Crystal record: LaSbS2F2 (Pmn21)

LaSbS2F2 was derived from BiSF (Pnma) by replacing 50% of the Bi by Sb in an ordered pattern, then replacing Bi by La.

r2SCAN+D3(BJ): meta-GGA DFT (our DFT code), gave the structure
HSE06+D3(BJ): hybrid DFT (our DFT code), relaxed for itself
rVV10: plane-wave DFT (our DFT code), relaxed for itself

Computing times, on virtual CPUs of a shared AMD EPYC server
Method | k-points | One run
r2SCAN+D3(BJ) (our DFT code) | 4×7×3 | 77 s on 1 CPU
rVV10 (our DFT code) | 4×7×3 | 46 s on 1 CPU
r2SCAN+rVV10 (our DFT code) | 4×7×3 | 42 s on 1 CPU
SCAN+rVV10 (VASP) | 4×7×3 | not given
DD-r2SCANH (our DFT code) | 2×4×2 | 2.1 min on 1 CPU
HSE06+D3(BJ) (our DFT code) | 3×4×2 | 1.8 min on 1 CPU
One run is the wall time to compute the 12-atom cell from scratch, at fixed geometry with those k-points, plus any analysis of its bands, orbitals and charges, which differs between methods. One run of DD-r2SCANH (our DFT code) leaves out the run for its permittivity. Semilocal runs correct the energies, forces and stresses of HSE06+D3(BJ) (our DFT code) for a coarse k-mesh, and a single run's time leaves them out.

Spin-orbit coupling is left out of the properties listed below, though the crystal holds Sb. The formation energy's elemental references include the S8 molecule. HSE06+D3(BJ) (our DFT code): In tests on layered crystals, this functional made a layer's own lattice about 1% too small, and put the layers about 3% too close. The HSE06+D3(BJ) k-mesh is coarse, which can put its gap about 0.05 eV off.

Band gap (eV): r2SCAN+D3(BJ) gives 2.14, HSE06+D3(BJ) gives 2.65, rVV10 gives 1.81
Formation energy (eV/atom): r2SCAN+D3(BJ) gives −2.396, HSE06+D3(BJ) gives −2.341, rVV10 gives −2.299
Volume per atom (Å³): r2SCAN+D3(BJ) gives 19.12, HSE06+D3(BJ) gives 18.34, rVV10 gives 19.75
Harmonic-mean electron mass (m_e): r2SCAN+D3(BJ) gives 0.602, HSE06+D3(BJ) gives 0.555, rVV10 gives 0.560

In r2SCAN+D3(BJ) the gap is direct; the valence edge is mainly S p.

At 0 K, r2SCAN+D3(BJ) finds it unstable, with imaginary vibration at the zone centre (down to 79i cm⁻¹).

The crystal is orthorhombic (Pmn21). Its primitive cell in extended XYZ format, in Å:
12
Lattice="6.9353 0 0 0 3.9567 0 0 0 8.3633" pbc="T T T"
F 4.321 0.989 7.978
F 2.32 2.968 0.537
F 6.082 2.968 3.797
F 1.148 0.989 4.718
S 3.626 0.989 2.722
S 3.377 2.968 5.69
S 6.777 2.968 6.904
S 0.091 0.989 1.508
Sb 4.906 0.989 4.758
Sb 5.497 2.968 0.576
La 1.521 2.968 3.406
La 1.947 0.989 7.587